Relaxed structures: CdHg5S5Se

The amount of Bi in CdHg5S5Se was varied, by putting it in place of one S atom (site 2 of 5) in cells of 36 and 12 atoms. In each cell the atoms and the lattice relaxed.

CdHg5S5Se (P3m1), relaxed in r2SCAN+D3(BJ) (GPAW):
{"group": "P3m1", "cell": {"a": 4.206, "c": 20.613}, "sites": [["Cd", "1a", 0, 0, 0.1695], ["Hg", "1a", 0, 0, 0.4978], ["Hg", "1a", 0, 0, 0.8278], ["Hg", "1c", "2/3", "1/3", 0.0081], ["Hg", "1c", "2/3", "1/3", 0.3331], ["Hg", "1c", "2/3", "1/3", 0.6627], ["S", "1a", 0, 0, 0.2927], ["S", "1a", 0, 0, 0.6228], ["S", "1c", "2/3", "1/3", 0.132], ["S", "1c", "2/3", "1/3", 0.4578], ["S", "1c", "2/3", "1/3", 0.7879], ["Se", "1a", 0, 0, 0.9577]]}

CdHg5S5Se (P3m1), relaxed in PBE (CP2K):
{"group": "P3m1", "cell": {"a": 4.276, "c": 20.974}, "sites": [["Cd", "1a", 0, 0, 0.1698], ["Hg", "1a", 0, 0, 0.4979], ["Hg", "1a", 0, 0, 0.8275], ["Hg", "1c", "2/3", "1/3", 0.008], ["Hg", "1c", "2/3", "1/3", 0.3334], ["Hg", "1c", "2/3", "1/3", 0.6626], ["S", "1a", 0, 0, 0.293], ["S", "1a", 0, 0, 0.6227], ["S", "1c", "2/3", "1/3", 0.1318], ["S", "1c", "2/3", "1/3", 0.4579], ["S", "1c", "2/3", "1/3", 0.7877], ["Se", "1a", 0, 0, 0.9578]]}

Bi substituting for S (site 2 of 5) in CdHg5S5Se (P3m1), 6.67% Bi, spin-polarized, relaxed in PBEsol (VASP):
{"group": "P31m", "cell": {"a": 7.287, "c": 20.747}, "sites": [["Bi", "1a", 0, 0, 0.8583], ["Cd", "3c", 0, 0.3783, 0.824], ["Hg", "1a", 0, 0, 0.3349], ["Hg", "1a", 0, 0, 0.6739], ["Hg", "1a", 0, 0, 0.9895], ["Hg", "2b", "1/3", "2/3", 0.0007], ["Hg", "2b", "1/3", "2/3", 0.3403], ["Hg", "2b", "1/3", "2/3", 0.6572], ["Hg", "3c", 0, 0.3235, 0.5007], ["Hg", "3c", 0, 0.3372, 0.176], ["S", "1a", 0, 0, 0.2124], ["S", "1a", 0, 0, 0.547], ["S", "2b", "1/3", "2/3", 0.2161], ["S", "2b", "1/3", "2/3", 0.5359], ["S", "2b", "1/3", "2/3", 0.875], ["S", "3c", 0, 0.3304, 0.3774], ["S", "3c", 0, 0.3436, 0.7025], ["Se", "3c", 0, 0.329, 0.0474]]}

Bi substituting for S (site 2 of 5) in CdHg5S5Se (P3m1), 20% Bi, relaxed in PBEsol (VASP):
12
Lattice="4.1868 0 0 -2.0934 3.6258 0 0 0 21.717" pbc="T T T"
Bi 2.093 1.209 2.602
Cd 0 0 4.221
S 0 0 6.702
Hg 2.093 1.209 7.586
S 2.093 1.209 10.109
Hg 0 0 10.973
S 0 0 13.505
Hg 2.093 1.209 14.362
S 2.093 1.209 16.902
Hg 0 0 17.75
Se 0 0 20.405
Hg 2.093 1.209 21.471

Bi substituting for S (site 2 of 5) in CdHg5S5Se (P3m1), 20% Bi, relaxed in r2SCAN+D3(BJ) (GPAW):
12
Lattice="4.2034 0 0 -2.1017 3.6403 0 0 0 21.8172" pbc="T T T"
Bi 2.102 1.213 2.631
Cd 0 0 4.22
S 0 0 6.701
Hg 2.102 1.213 7.609
S 2.102 1.213 10.14
Hg 0 0 11.023
S 0 0 13.563
Hg 2.102 1.213 14.437
S 2.102 1.213 16.984
Hg 0 0 17.852
Se 0 0 20.507
Hg 2.102 1.213 21.598

Bi substituting for S (site 2 of 5) in CdHg5S5Se (P3m1), 20% Bi, relaxed in PBE (CP2K):
12
Lattice="4.2871 0 0 -2.1436 3.7128 0 0 0 22.1696" pbc="T T T"
Bi 2.144 1.238 2.666
Cd 0 0 4.32
S 0 0 6.847
Hg 2.144 1.238 7.751
S 2.144 1.238 10.324
Hg 0 0 11.202
S 0 0 13.787
Hg 2.144 1.238 14.656
S 2.144 1.238 17.251
Hg 0 0 18.11
Se 0 0 20.827
Hg 2.144 1.238 21.902
